Relaxed structures: Pd6Ge2Si

Biaxial strain was applied to Pd6Ge2Si in the (0001) plane. Positive strain is tensile. Indices refer to the conventional cell of the ordered crystal (P-62m). The atoms and the rest of the lattice relaxed, so that the only stress is the imposed one.

Pd6Ge2Si (P-62m), +1.2% biaxial strain in the (0001) plane, relaxed in PBE (VASP):
{"group": "P-62m", "cell": {"a": 6.778, "c": 3.426}, "sites": [["Ge", "2c", "1/3", "2/3", 0], ["Pd", "3f", 0, 0.2592, 0], ["Pd", "3g", 0, 0.6103, 0.5], ["Si", "1b", 0, 0, 0.5]]}

Pd6Ge2Si (P-62m), +2.4% biaxial strain in the (0001) plane, relaxed in PBE (VASP):
{"group": "P-62m", "cell": {"a": 6.858, "c": 3.347}, "sites": [["Ge", "2c", "1/3", "2/3", 0], ["Pd", "3f", 0, 0.2614, 0], ["Pd", "3g", 0, 0.6116, 0.5], ["Si", "1b", 0, 0, 0.5]]}

Pd6Ge2Si (P-62m), +3.6% biaxial strain in the (0001) plane, relaxed in PBE (VASP):
{"group": "P-62m", "cell": {"a": 6.939, "c": 3.276}, "sites": [["Ge", "2c", "1/3", "2/3", 0], ["Pd", "3f", 0, 0.2636, 0], ["Pd", "3g", 0, 0.6131, 0.5], ["Si", "1b", 0, 0, 0.5]]}

Pd6Ge2Si (P-62m), +3.6% biaxial strain in the (0001) plane, other dimensions held, relaxed in PBE (VASP):
{"group": "P-62m", "cell": {"a": 6.939, "c": 3.488}, "sites": [["Ge", "2c", "1/3", "2/3", 0], ["Pd", "3f", 0, 0.2581, 0], ["Pd", "3g", 0, 0.6124, 0.5], ["Si", "1b", 0, 0, 0.5]]}
